Relaxed structures from a DFT study of Ta on In's site in InSb (F-43m)

They can include metastable forms and reference structures, such as a clean host or a free molecule. Learned potentials proposed many of the starting structures, and made any amorphous part.

A periodic cell (In26Sb27Ta, charge +2), relaxed in r2SCAN+rVV10:
54
Lattice="9.7811 0 -9.7811 0 9.7811 -9.7811 9.7811 9.7811 0" pbc="T T T"
Sb 11.279 11.307 -18.073
Sb 17.965 17.986 -17.963
Sb 14.671 14.671 -17.917
In 13.053 9.786 -16.288
Sb 11.419 8.165 -14.659
Sb 14.675 11.466 -14.669
Sb 11.43 14.666 -14.68
Sb 17.923 14.67 -14.665
Sb 14.671 17.934 -14.67
Sb 8.165 11.399 -14.646
In 6.523 6.529 -13.038
In 9.79 9.768 -13.018
In 13.025 13.041 -13.018
Sb 11.402 4.911 -11.406
Sb 8.146 8.151 -11.414
Sb 14.658 8.163 -11.415
Sb 4.914 11.404 -11.393
Sb 11.407 11.41 -11.408
Sb 8.164 14.656 -11.404
Sb 14.673 14.673 -11.421
Sb 11.39 17.99 -11.369
Sb 18.046 11.329 -11.285
In 9.779 6.544 -9.785
In 6.542 9.77 -9.772
In 13.016 9.767 -9.787
In 9.779 13.02 -9.779
Ta 9.77 19.471 -9.791
In 6.5 3.283 -9.734
In 3.285 6.511 -9.727
Sb 8.157 4.911 -8.162
Sb 11.41 8.146 -8.151
Sb 8.155 11.407 -8.152
Sb 14.642 11.398 -8.166
Sb 11.398 14.655 -8.16
Sb 4.905 8.167 -8.14
In 6.496 0.063 -6.497
In 3.263 3.274 -6.513
In 9.735 3.284 -6.502
In 0.043 6.511 -6.493
In 6.517 6.518 -6.508
In 13.043 6.533 -6.525
In 9.771 9.761 -6.543
In 6.545 13.042 -6.537
Sb 4.89 4.887 -4.891
Sb 8.149 8.157 -4.894
Sb 11.392 11.396 -4.92
In 3.286 0.069 -3.284
In 0.046 3.278 -3.275
In 6.517 3.274 -3.264
In 3.272 6.518 -3.268
In 9.758 6.507 -3.277
In 6.512 9.778 -3.268
In 3.276 3.288 -0.041
In 6.503 6.51 -0.043

A periodic cell (In26Sb27Ta, atomic moments summing to 1.3 μB), relaxed in r2SCAN+rVV10:
54
Lattice="9.7811 0 -9.7811 0 9.7811 -9.7811 9.7811 9.7811 0" pbc="T T T"
Sb 11.346 11.358 -17.999
Sb 17.958 17.957 -17.961
Sb 14.664 14.664 -17.931
In 9.785 6.525 -16.295
In 13.04 9.808 -16.304
In 13.046 16.305 -16.299
Sb 11.418 8.161 -14.672
Sb 8.153 11.413 -14.668
Sb 14.673 11.441 -14.669
Sb 11.414 14.663 -14.681
Sb 17.932 14.668 -14.665
Sb 14.67 17.942 -14.671
In 9.785 3.258 -13.031
In 9.78 9.778 -13.04
In 16.307 9.804 -13.035
In 13.033 13.047 -13.029
In 16.297 16.304 -13.044
Sb 11.413 4.899 -11.414
Sb 8.149 8.146 -11.414
Sb 14.671 8.159 -11.415
Sb 4.898 11.413 -11.408
Sb 11.407 11.406 -11.409
Sb 8.156 14.67 -11.409
Sb 14.676 14.667 -11.41
Sb 11.385 17.956 -11.379
Sb 17.994 11.364 -11.345
In 6.528 3.257 -9.773
In 3.267 6.524 -9.772
In 9.781 6.523 -9.78
In 6.525 9.778 -9.78
In 13.038 9.778 -9.779
In 9.782 13.039 -9.778
Ta 9.777 19.507 -9.784
Sb 8.154 11.406 -8.151
Sb 14.663 11.412 -8.153
Sb 11.408 14.67 -8.152
Sb 8.147 4.9 -8.148
Sb 11.41 8.147 -8.149
Sb 4.892 8.161 -8.143
In 6.524 0.012 -6.525
In 3.26 3.268 -6.518
In 9.777 3.256 -6.531
In 6.519 6.529 -6.513
In 9.783 9.778 -6.518
In 6.532 13.048 -6.528
Sb 4.891 4.891 -4.89
Sb 8.147 8.158 -4.886
Sb 11.408 11.413 -4.893
In 3.257 0.013 -3.252
In 6.524 3.268 -3.259
In 3.266 6.528 -3.263
In 9.786 6.519 -3.266
In 3.251 3.255 -0.005
In 6.516 6.52 -0.003

A periodic cell (In26Sb27Ta, charge -2, atomic moments summing to 1.2 μB), relaxed in r2SCAN+rVV10:
54
Lattice="9.7811 0 -9.7811 0 9.7811 -9.7811 9.7811 9.7811 0" pbc="T T T"
Sb 18.185 17.957 -18.198
Sb 11.432 11.429 -17.899
Sb 14.673 14.713 -17.906
In 16.45 19.381 -16.461
In 9.799 13.065 -16.258
In 16.3 13.051 -16.303
In 13.108 16.365 -16.234
Sb 11.399 8.137 -14.684
Sb 8.119 11.38 -14.738
Sb 14.673 11.418 -14.669
Sb 11.441 14.714 -14.664
Sb 17.91 14.714 -14.68
Sb 14.68 18.103 -14.66
In 9.764 9.798 -13.067
In 6.487 12.965 -13.069
In 19.536 13.059 -13.069
In 16.241 16.352 -13.094
In 13.041 6.531 -13.03
In 16.3 9.785 -13.043
In 13.043 13.05 -13.039
In 9.79 16.288 -12.996
In 12.874 19.386 -12.9
Sb 8.107 14.617 -11.453
Sb 11.411 4.883 -11.408
Sb 8.14 8.148 -11.424
Sb 14.69 8.143 -11.395
Sb 4.819 11.375 -11.442
Sb 11.411 11.401 -11.412
Sb 17.952 11.389 -11.408
Sb 14.668 14.706 -11.422
Sb 11.138 17.958 -11.167
Ta 9.807 0.189 -9.756
In 9.787 6.533 -9.775
In 6.496 9.795 -9.8
In 13.066 9.798 -9.762
In 16.285 13.042 -9.808
In 3.296 13.056 -9.759
In 9.776 13.054 -9.784
In 6.571 16.29 -9.765
In 12.977 16.302 -9.803
Sb 8.153 4.881 -8.154
Sb 4.874 8.135 -8.17
Sb 8.146 11.401 -8.152
Sb 11.427 8.153 -8.132
Sb 14.735 11.387 -8.125
Sb 11.441 14.625 -8.12
In 9.767 16.303 -6.575
In 6.526 6.527 -6.528
In 3.277 9.771 -6.507
In 9.795 9.8 -6.493
In 13.067 12.981 -6.5
Sb 4.889 4.888 -4.89
Sb 8.16 8.14 -4.876
Sb 11.434 11.396 -4.833

A periodic cell (In26Sb27Ta, charge -4), relaxed in r2SCAN+rVV10:
54
Lattice="9.7811 0 -9.7811 0 9.7811 -9.7811 9.7811 9.7811 0" pbc="T T T"
In 13.084 13.089 -19.502
Sb 18.217 18.079 -18.289
Sb 14.705 14.744 -17.892
Sb 11.503 11.448 -17.82
In 16.471 19.364 -16.492
In 9.813 13.098 -16.262
In 16.29 13.053 -16.28
In 13.129 16.388 -16.215
Sb 8.128 11.387 -14.753
Sb 11.352 8.069 -14.72
Sb 14.652 11.398 -14.684
Sb 17.916 14.712 -14.666
Sb 14.689 18.161 -14.652
Sb 11.458 14.73 -14.648
In 9.77 9.781 -13.092
In 6.488 12.945 -13.061
In 16.207 16.341 -13.12
In 13.01 6.5 -13.041
In 19.448 12.983 -13.039
In 13.064 13.055 -13.04
In 9.793 16.299 -12.99
In 12.84 19.371 -12.888
Sb 11.384 4.845 -11.426
Sb 8.126 8.145 -11.435
Sb 14.687 8.104 -11.416
Sb 17.994 11.21 -11.377
Sb 4.795 11.38 -11.428
Sb 11.418 11.38 -11.425
Sb 8.111 14.602 -11.447
Sb 14.663 14.723 -11.403
Sb 11.012 18.079 -11.18
In 16.309 12.964 -9.928
In 12.847 16.325 -9.92
In 9.773 6.511 -9.787
In 6.465 9.777 -9.792
In 13.086 9.78 -9.77
In 9.782 13.03 -9.778
Ta 9.882 0.293 -9.691
In 6.612 16.322 -9.744
Sb 8.117 4.842 -8.195
Sb 4.817 8.072 -8.223
Sb 11.42 8.141 -8.141
Sb 8.127 11.383 -8.146
Sb 14.752 11.388 -8.146
Sb 11.439 14.619 -8.126
In 9.662 16.302 -6.673
In 6.494 6.493 -6.576
In 3.277 9.695 -6.496
In 9.783 9.78 -6.481
In 13.051 12.95 -6.529
Sb 4.875 4.856 -4.902
Sb 8.126 8.095 -4.902
Sb 11.418 11.398 -4.834
In 6.499 9.771 -3.29

A periodic cell (In26Sb27Ta, charge -3, atomic moments summing to 0.6 μB), relaxed in r2SCAN+rVV10:
54
Lattice="9.7811 0 -9.7811 0 9.7811 -9.7811 9.7811 9.7811 0" pbc="T T T"
In 13.085 13.059 -19.529
Sb 18.233 17.994 -18.262
Sb 11.47 11.44 -17.851
Sb 14.678 14.72 -17.9
In 16.475 19.338 -16.494
In 16.286 13.051 -16.291
In 9.806 13.075 -16.244
In 13.121 16.374 -16.224
Sb 8.112 11.375 -14.754
Sb 11.38 8.115 -14.693
Sb 14.663 11.407 -14.676
Sb 11.457 14.721 -14.656
Sb 17.906 14.711 -14.674
Sb 14.684 18.132 -14.657
In 9.767 9.806 -13.074
In 16.296 9.789 -13.051
In 6.491 12.956 -13.066
In 19.517 13.039 -13.063
In 16.231 16.352 -13.107
In 13.036 6.531 -13.027
In 13.061 13.055 -13.044
In 9.803 16.295 -12.989
In 12.839 19.339 -12.875
Sb 4.799 11.37 -11.451
Sb 8.106 14.619 -11.454
Sb 11.406 4.872 -11.41
Sb 14.696 8.139 -11.393
Sb 8.136 8.153 -11.427
Sb 17.974 11.331 -11.403
Sb 11.418 11.407 -11.415
Sb 14.68 14.709 -11.419
Sb 11.054 18.004 -11.128
In 12.937 16.316 -9.853
In 9.785 6.532 -9.774
In 6.484 9.803 -9.797
In 13.077 9.807 -9.759
In 16.3 13.016 -9.839
In 9.781 13.062 -9.778
In 6.583 16.302 -9.75
Ta 9.839 0.271 -9.718
Sb 8.148 4.869 -8.161
Sb 4.858 8.114 -8.191
Sb 11.428 8.157 -8.13
Sb 8.142 11.405 -8.146
Sb 14.754 11.391 -8.12
Sb 11.454 14.632 -8.116
In 9.732 16.302 -6.608
In 6.524 6.528 -6.538
In 3.281 9.739 -6.5
In 9.794 9.804 -6.482
In 13.065 12.968 -6.501
Sb 4.889 4.885 -4.891
Sb 8.158 8.13 -4.873
Sb 11.44 11.394 -4.817

A periodic cell (In26Sb27Ta, charge -1, atomic moments summing to 1.8 μB), relaxed in r2SCAN+rVV10:
54
Lattice="9.7811 0 -9.7811 0 9.7811 -9.7811 9.7811 9.7811 0" pbc="T T T"
In 13.036 13.025 -19.54
In 16.324 16.31 -19.535
Sb 18.023 18.004 -18.039
Sb 11.4 11.355 -17.934
Sb 14.665 14.671 -17.931
In 13.061 9.782 -16.28
In 9.798 13.03 -16.3
In 16.299 13.052 -16.298
In 13.056 16.301 -16.289
In 19.536 16.325 -16.331
In 16.34 19.537 -16.345
Sb 11.411 8.139 -14.678
Sb 8.146 11.404 -14.679
Sb 14.674 11.425 -14.669
Sb 11.418 14.67 -14.677
Sb 17.93 14.683 -14.672
Sb 14.668 17.968 -14.676
In 16.285 16.309 -13.056
In 13.042 6.522 -13.03
In 9.785 9.778 -13.047
In 16.294 9.787 -13.049
In 6.519 13.032 -13.038
In 19.535 13.034 -13.035
In 13.048 13.05 -13.041
In 9.811 16.308 -13.022
In 12.998 19.539 -13.008
Sb 11.411 4.875 -11.41
Sb 8.148 8.145 -11.414
Sb 14.684 8.143 -11.405
Sb 17.96 11.341 -11.389
Sb 4.879 11.403 -11.412
Sb 11.414 11.41 -11.413
Sb 8.145 14.674 -11.418
Sb 14.673 14.681 -11.408
Sb 11.307 18.003 -11.324
Ta 9.793 0.073 -9.773
In 9.783 6.512 -9.778
In 6.515 9.777 -9.777
In 13.049 9.778 -9.78
In 9.781 13.05 -9.781
In 16.311 13.028 -9.807
In 13.011 16.325 -9.806
Sb 8.15 4.875 -8.15
Sb 4.883 8.139 -8.151
Sb 14.68 11.413 -8.152
Sb 11.413 8.146 -8.146
Sb 8.148 11.411 -8.148
Sb 11.414 14.677 -8.147
In 6.53 6.524 -6.52
In 9.778 9.78 -6.511
In 13.041 13.039 -6.521
Sb 4.891 4.89 -4.889
Sb 8.155 8.142 -4.876
Sb 11.408 11.415 -4.882

A periodic cell (In26Sb27Ta, charge +1, atomic moments summing to 0.7 μB), relaxed in r2SCAN+rVV10:
54
Lattice="9.7811 0 -9.7811 0 9.7811 -9.7811 9.7811 9.7811 0" pbc="T T T"
Sb 11.328 11.33 -18.022
Sb 17.94 17.963 -17.966
Sb 14.656 14.661 -17.927
In 13.047 9.796 -16.294
Sb 11.42 8.165 -14.661
Sb 8.158 11.403 -14.657
Sb 14.67 11.455 -14.672
Sb 11.425 14.67 -14.671
Sb 17.922 14.669 -14.671
Sb 14.672 17.934 -14.671
In 6.519 6.527 -13.038
In 9.783 9.773 -13.026
In 16.295 9.796 -13.048
In 13.032 13.045 -13.017
Sb 11.411 4.906 -11.408
Sb 8.147 8.146 -11.413
Sb 14.664 8.164 -11.417
Sb 4.911 11.414 -11.407
Sb 11.408 11.406 -11.408
Sb 8.159 14.668 -11.4
Sb 14.685 14.662 -11.41
Sb 11.413 17.969 -11.37
Sb 18.009 11.341 -11.332
In 6.524 3.259 -9.752
In 3.288 6.514 -9.751
In 9.78 6.532 -9.782
In 6.531 9.775 -9.781
In 13.03 9.774 -9.781
In 9.78 13.026 -9.78
Ta 9.773 19.49 -9.786
Sb 8.151 4.905 -8.155
Sb 11.411 8.145 -8.151
Sb 8.152 11.405 -8.155
Sb 14.649 11.412 -8.155
Sb 11.402 14.666 -8.162
Sb 4.902 8.165 -8.14
In 6.506 0.038 -6.513
In 3.249 3.277 -6.513
In 9.75 3.277 -6.507
In 0.033 6.519 -6.501
In 6.516 6.523 -6.51
In 13.044 6.53 -6.521
In 9.776 9.77 -6.535
In 6.534 13.044 -6.539
Sb 4.89 4.888 -4.891
Sb 8.144 8.163 -4.895
Sb 11.4 11.4 -4.907
In 3.277 0.04 -3.267
In 0.037 3.276 -3.271
In 6.531 3.279 -3.265
In 3.272 6.524 -3.265
In 9.76 6.52 -3.27
In 3.257 3.26 -0.024
In 6.497 6.511 -0.019

A periodic cell (In63Sb64Ta, charge +2), relaxed in r2SCAN+rVV10:
128
Lattice="-13.0415 0 13.0415 0 13.0415 13.0415 -13.0415 13.0415 0" pbc="T T T"
In -3.278 3.28 0.042
In -6.518 6.523 0.016
In -9.763 9.769 0.042
In -3.282 0.05 3.282
In -6.53 3.274 3.269
In -0.041 3.28 3.277
In -9.772 6.519 3.273
In -3.272 6.532 3.274
In -13.006 9.77 3.28
In -6.515 9.776 3.278
In -9.768 13.026 3.274
Sb -4.889 4.889 4.891
Sb -8.146 8.148 4.896
Sb -11.408 11.42 4.907
Sb -14.661 14.666 4.913
In -6.52 0.016 6.522
In -9.775 3.273 6.514
In -3.267 3.274 6.53
In -13.028 6.523 6.526
In -6.521 6.514 6.522
In -0.011 6.523 6.518
In -16.296 9.792 6.532
In -9.765 9.776 6.526
In -3.273 9.776 6.52
In -13.034 13.038 6.548
In -6.521 13.042 6.521
In -9.785 16.308 6.536
Sb -4.894 8.147 8.148
Sb -8.151 4.889 8.152
Sb -11.411 8.16 8.154
Sb -14.67 11.415 8.162
Sb -8.151 11.42 8.153
Sb -17.928 14.67 8.156
Sb -11.408 14.677 8.159
Sb -14.666 17.932 8.156
In -9.759 0.051 9.761
In -13.003 3.277 9.767
In -6.512 3.275 9.775
In -16.3 6.537 9.784
In -9.769 6.532 9.769
In -3.268 6.52 9.771
In -19.554 9.792 9.79
In -13.036 9.787 9.787
In -6.524 9.776 9.767
In -0.03 9.767 9.765
In -16.296 13.048 9.789
In -9.784 13.04 9.784
In -3.273 13.023 9.769
In -13.044 16.298 9.787
In -6.534 16.307 9.787
In -9.787 19.561 9.792
Sb -11.416 4.912 11.416
Sb -14.673 8.163 11.411
Sb -8.152 8.159 11.413
Sb -17.922 11.415 11.415
Sb -11.412 11.417 11.413
Sb -4.905 11.42 11.411
Sb -21.169 14.668 11.423
Sb -14.668 14.673 11.416
Sb -8.158 14.677 11.409
Sb -17.926 17.933 11.417
Sb -11.409 17.926 11.412
Sb -14.663 21.176 11.416
In -9.763 3.283 13
In -6.523 6.523 13.029
In -13.042 6.55 13.041
In -16.297 9.787 13.048
In -9.786 9.786 13.037
In -3.276 9.768 13.002
In -13.041 13.042 13.043
In -6.548 13.038 13.036
In -16.297 16.299 13.04
In -9.785 16.298 13.046
In -13.04 19.538 13.043
Ta -13.037 26.039 13.046
In -19.535 13.038 13.05
Sb -24.549 14.594 14.572
Sb -14.624 24.516 14.621
Sb -14.667 4.912 14.668
Sb -17.93 8.159 14.674
Sb -11.41 8.16 14.673
Sb -21.175 11.42 14.677
Sb -14.67 11.417 14.672
Sb -8.159 11.412 14.672
Sb -17.924 14.677 14.676
Sb -11.414 14.672 14.67
Sb -4.913 14.667 14.664
Sb -21.2 17.929 14.684
Sb -14.672 17.927 14.675
Sb -8.156 17.932 14.67
Sb -17.928 21.199 14.678
Sb -11.416 21.177 14.671
In -9.782 6.537 16.301
In -13.046 9.785 16.297
In -6.526 9.79 16.296
In -16.299 13.039 16.301
In -9.787 13.045 16.297
In -19.547 16.308 16.299
In -13.038 16.298 16.299
In -16.292 19.563 16.295
Sb -14.67 8.159 17.932
Sb -17.929 11.419 17.934
Sb -11.411 11.412 17.924
Sb -21.198 14.698 17.926
Sb -14.675 14.676 17.926
Sb -8.155 14.669 17.93
Sb -24.442 17.928 17.923
Sb -17.931 17.949 17.933
Sb -11.416 17.932 17.929
Sb -21.189 21.201 17.933
Sb -14.677 21.2 17.933
Sb -17.927 24.448 17.929
In -13.049 13.036 19.536
In -16.297 16.308 19.55
In -9.783 9.791 19.554
In -19.561 19.573 19.564
Sb -14.671 11.418 21.182
Sb -17.925 14.697 21.2
Sb -11.421 14.667 21.172
Sb -21.191 17.948 21.194
Sb -14.681 17.928 21.204
Sb -24.442 21.198 21.194
Sb -17.933 21.202 21.194
Sb -21.195 24.449 21.198
Sb -17.924 17.929 24.445
Sb -21.193 21.201 24.449
Sb -24.499 24.516 24.505
Sb -14.571 14.585 24.561

A periodic cell (In63Sb64Ta, charge +2), relaxed in r2SCAN+rVV10:
128
Lattice="-13.0415 0 13.0415 0 13.0415 13.0415 -13.0415 13.0415 0" pbc="T T T"
In -3.28 3.281 0.04
In -6.52 6.524 0.017
In -9.762 9.767 0.039
In -3.277 0.038 3.278
In -6.529 3.272 3.272
In -0.037 3.281 3.28
In -9.772 6.517 3.272
In -3.272 6.532 3.274
In -13.003 9.767 3.279
In -6.513 9.773 3.276
In -9.759 13.007 3.283
Sb -4.889 4.89 4.895
Sb -8.147 8.148 4.895
Sb -11.414 11.418 4.911
Sb -14.666 14.668 4.912
In -6.52 0.015 6.522
In -9.771 3.271 6.513
In -3.267 3.27 6.532
In -13.028 6.525 6.524
In -6.521 6.516 6.522
In -0.013 6.524 6.52
In -16.296 9.79 6.533
In -9.767 9.774 6.529
In -3.273 9.773 6.517
In -13.04 13.043 6.549
In -6.521 13.038 6.522
In -9.785 16.306 6.535
Sb -4.894 8.148 8.149
Sb -8.149 4.89 8.152
Sb -11.414 8.159 8.156
Sb -14.671 11.413 8.162
Sb -8.153 11.42 8.155
Sb -17.926 14.668 8.157
Sb -11.409 14.677 8.16
Sb -14.665 17.93 8.157
In -9.762 0.038 9.764
In -13.002 3.281 9.763
In -6.51 3.271 9.774
In -16.298 6.537 9.787
In -9.769 6.532 9.771
In -3.268 6.516 9.771
In -19.55 9.789 9.788
In -13.037 9.79 9.789
In -6.527 9.774 9.77
In -0.035 9.765 9.764
In -16.294 13.047 9.79
In -9.786 13.043 9.788
In -3.281 13.006 9.76
In -13.043 16.299 9.79
In -6.532 16.304 9.787
In -9.784 19.556 9.788
Sb -11.415 4.914 11.416
Sb -14.672 8.163 11.412
Sb -8.154 8.159 11.415
Sb -17.921 11.412 11.412
Sb -11.413 11.418 11.415
Sb -4.909 11.418 11.416
Sb -21.171 14.667 11.417
Sb -14.668 14.672 11.417
Sb -8.159 14.676 11.411
Sb -17.925 17.931 11.417
Sb -11.407 17.925 11.412
Sb -14.664 21.175 11.418
Ta -13.044 0.018 13.043
In -9.761 3.282 13.005
In -13.042 6.55 13.043
In -6.52 6.524 13.028
In -16.295 9.79 13.048
In -9.788 9.79 13.039
In -3.276 9.765 13.005
In -19.534 13.043 13.044
In -13.042 13.044 13.043
In -6.548 13.043 13.041
In -16.295 16.3 13.042
In -9.786 16.298 13.047
In -13.04 19.537 13.043
Sb -24.519 14.604 14.606
Sb -14.594 24.532 14.595
Sb -14.668 4.914 14.669
Sb -17.928 8.159 14.671
Sb -11.41 8.163 14.673
Sb -21.171 11.418 14.67
Sb -14.669 11.418 14.672
Sb -8.161 11.412 14.673
Sb -17.924 14.677 14.675
Sb -11.414 14.67 14.669
Sb -4.912 14.668 14.668
Sb -21.195 17.933 14.682
Sb -14.671 17.925 14.675
Sb -8.156 17.93 14.67
Sb -17.927 21.199 14.682
Sb -11.416 21.176 14.668
In -9.784 6.537 16.299
In -13.046 9.789 16.297
In -6.529 9.79 16.296
In -16.297 13.043 16.299
In -9.788 13.046 16.297
In -19.549 16.306 16.3
In -13.038 16.298 16.298
In -16.296 19.557 16.299
Sb -14.669 8.159 17.93
Sb -17.929 11.42 17.932
Sb -11.41 11.411 17.923
Sb -21.195 14.69 17.93
Sb -14.673 14.676 17.925
Sb -8.156 14.668 17.928
Sb -24.442 17.933 17.929
Sb -17.933 17.941 17.935
Sb -11.416 17.93 17.93
Sb -21.189 21.197 17.932
Sb -14.68 21.2 17.93
Sb -17.927 24.444 17.929
In -13.043 13.042 19.535
In -9.784 9.789 19.552
In -16.297 16.306 19.552
In -19.561 19.572 19.564
Sb -14.666 11.417 21.174
Sb -17.928 14.689 21.197
Sb -11.416 14.666 21.172
Sb -21.188 17.94 21.192
Sb -14.681 17.933 21.198
Sb -24.441 21.198 21.197
Sb -17.931 21.197 21.192
Sb -21.195 24.443 21.198
Sb -17.928 17.933 24.445
Sb -21.195 21.2 24.445
Sb -14.606 14.607 24.519
Sb -24.534 24.536 24.535

A periodic cell (In63Sb64Ta, atomic moments summing to 1.3 μB), relaxed in r2SCAN+rVV10:
128
Lattice="-13.0415 0 13.0415 0 13.0415 13.0415 -13.0415 13.0415 0" pbc="T T T"
In -3.246 3.246 0.003
In -6.514 6.518 0.003
In -9.785 9.788 0.001
In -3.25 0.003 3.247
In -0.003 3.247 3.242
In -6.521 3.261 3.26
In -9.783 6.524 3.26
In -3.264 6.525 3.263
In -13.044 9.789 3.256
In -6.525 9.787 3.264
Sb -4.89 4.891 4.89
Sb -8.151 8.152 4.891
Sb -11.408 11.417 4.885
Sb -14.669 14.67 4.89
In -6.521 0.003 6.521
In -9.783 3.261 6.523
In -3.259 3.26 6.518
In -13.04 6.518 6.527
In -6.521 6.521 6.519
In -0.002 6.516 6.512
In -16.301 9.785 6.52
In -9.78 9.787 6.515
In -3.261 9.787 6.527
In -13.039 13.04 6.518
Sb -8.151 4.892 8.15
Sb -11.408 8.157 8.148
Sb -8.151 11.416 8.15
Sb -11.411 14.674 8.148
Sb -14.672 17.933 8.149
Sb -4.891 8.151 8.15
Sb -14.669 11.414 8.151
Sb -17.931 14.673 8.151
In -9.792 0.004 9.794
In -13.04 3.247 9.797
In -6.521 3.263 9.78
In -16.302 6.521 9.783
In -9.779 6.524 9.777
In -3.258 6.524 9.781
In -19.563 9.785 9.783
In -13.041 9.781 9.78
In -6.517 9.787 9.778
In -16.302 13.041 9.78
In -9.782 13.043 9.78
In -13.042 16.302 9.779
In -6.521 16.306 9.784
In -9.782 19.566 9.785
Sb -11.409 4.895 11.408
Sb -14.67 8.152 11.412
Sb -8.149 8.156 11.407
Sb -17.931 11.414 11.413
Sb -11.411 11.412 11.411
Sb -4.887 11.416 11.408
Sb -21.189 14.672 11.412
Sb -14.671 14.672 11.411
Sb -8.152 14.674 11.411
Sb -17.93 17.934 11.409
Sb -11.411 17.932 11.411
Sb -14.668 21.193 11.41
In -9.797 3.246 13.037
In -13.042 6.519 13.041
In -6.528 6.516 13.037
In -16.301 9.781 13.041
In -9.782 9.78 13.041
In -3.257 9.785 13.04
In -19.562 13.04 13.045
In -13.042 13.041 13.041
In -6.521 13.039 13.037
In -16.301 16.303 13.04
In -9.782 16.302 13.042
In -13.041 19.563 13.04
Ta -13.04 26.059 13.043
Sb -24.514 14.616 14.608
Sb -14.628 24.493 14.623
Sb -14.675 4.895 14.674
Sb -17.934 8.158 14.675
Sb -11.413 8.151 14.67
Sb -21.195 11.417 14.676
Sb -14.672 11.412 14.672
Sb -8.152 11.413 14.669
Sb -17.931 14.674 14.671
Sb -11.411 14.672 14.672
Sb -4.894 14.671 14.67
Sb -21.205 17.922 14.667
Sb -14.67 17.933 14.671
Sb -8.152 17.934 14.672
Sb -17.936 21.191 14.666
Sb -11.413 21.194 14.671
In -9.783 6.52 16.299
In -13.042 9.78 16.302
In -6.52 9.784 16.299
In -16.301 13.044 16.302
In -9.782 13.041 16.302
In -22.834 13.06 16.29
In -19.561 16.307 16.299
In -13.041 16.302 16.302
In -16.298 19.567 16.298
Sb -14.675 8.157 17.935
Sb -17.932 11.416 17.934
Sb -11.414 11.413 17.932
Sb -21.197 14.68 17.927
Sb -14.671 14.674 17.933
Sb -8.152 14.673 17.932
Sb -24.456 17.922 17.918
Sb -17.929 17.94 17.93
Sb -11.411 17.933 17.933
Sb -21.193 21.195 17.929
Sb -14.668 21.194 17.935
Sb -17.928 24.459 17.927
In -9.781 9.784 19.561
In -19.562 13.048 19.562
In -13.045 13.039 19.564
In -22.825 16.307 19.562
In -16.299 16.306 19.562
In -19.561 19.568 19.561
Sb -14.674 11.415 21.199
Sb -17.927 14.68 21.197
Sb -11.414 14.671 21.192
Sb -21.191 17.939 21.192
Sb -14.669 17.924 21.205
Sb -24.454 21.19 21.187
Sb -17.931 21.197 21.194
Sb -21.198 24.459 21.197
In -16.291 13.058 22.834
In -26.077 22.827 22.824
Sb -14.61 14.615 24.516
Sb -17.92 17.923 24.457
Sb -21.19 21.194 24.458
Sb -24.498 24.493 24.499
